Relaxed structures: CdS

A uniaxial stress strained CdS along [0001]. Positive strain is tensile. The atoms and the rest of the lattice relaxed, so that the only stress is the imposed one.

CdS (P63mc), -2% uniaxial strain along [0001], relaxed in AM05 (VASP):
{"group": "P6_3mc", "cell": {"a": 4.169, "c": 6.607}, "sites": [["Cd", "2b", "1/3", "2/3", 0.996], ["S", "2b", "1/3", "2/3", 0.379]]}

CdS (P63mc), -2% uniaxial strain along [0001], relaxed in r2SCAN+D3(BJ)-ATM (our DFT code):
{"group": "P6_3mc", "cell": {"a": 4.175, "c": 6.606}, "sites": [["Cd", "2b", "1/3", "2/3", 0.9957], ["S", "2b", "1/3", "2/3", 0.3793]]}

CdS (P63mc), -1% uniaxial strain along [0001], relaxed in AM05 (VASP):
{"group": "P6_3mc", "cell": {"a": 4.156, "c": 6.674}, "sites": [["Cd", "2b", "1/3", "2/3", 0.9977], ["S", "2b", "1/3", "2/3", 0.3773]]}

CdS (P63mc), -1% uniaxial strain along [0001], relaxed in r2SCAN+D3(BJ)-ATM (our DFT code):
{"group": "P6_3mc", "cell": {"a": 4.161, "c": 6.673}, "sites": [["Cd", "2b", "1/3", "2/3", 0.9974], ["S", "2b", "1/3", "2/3", 0.3776]]}

CdS (P63mc), +1% uniaxial strain along [0001], relaxed in AM05 (VASP):
{"group": "P6_3mc", "cell": {"a": 4.13, "c": 6.809}, "sites": [["Cd", "2b", "1/3", "2/3", 0.0006], ["S", "2b", "1/3", "2/3", 0.3744]]}

CdS (P63mc), +1% uniaxial strain along [0001], relaxed in r2SCAN+D3(BJ)-ATM (our DFT code):
{"group": "P6_3mc", "cell": {"a": 4.133, "c": 6.808}, "sites": [["Cd", "2b", "1/3", "2/3", 0.0006], ["S", "2b", "1/3", "2/3", 0.3744]]}

CdS (P63mc), +2% uniaxial strain along [0001], relaxed in AM05 (VASP):
{"group": "P6_3mc", "cell": {"a": 4.118, "c": 6.877}, "sites": [["Cd", "2b", "1/3", "2/3", 0.0019], ["S", "2b", "1/3", "2/3", 0.3731]]}

CdS (P63mc), +2% uniaxial strain along [0001], relaxed in r2SCAN+D3(BJ)-ATM (our DFT code):
{"group": "P6_3mc", "cell": {"a": 4.12, "c": 6.876}, "sites": [["Cd", "2b", "1/3", "2/3", 0.0021], ["S", "2b", "1/3", "2/3", 0.3729]]}

CdS (P63mc), +2% uniaxial strain along [0001], other dimensions held, relaxed in AM05 (VASP):
{"group": "P6_3mc", "cell": {"a": 4.143, "c": 6.877}, "sites": [["Cd", "2b", "1/3", "2/3", 0.0012], ["S", "2b", "1/3", "2/3", 0.3738]]}

CdS (P63mc), +2% uniaxial strain along [0001], other dimensions held, relaxed in r2SCAN+D3(BJ)-ATM (our DFT code):
{"group": "P6_3mc", "cell": {"a": 4.147, "c": 6.876}, "sites": [["Cd", "2b", "1/3", "2/3", 0.0013], ["S", "2b", "1/3", "2/3", 0.3737]]}
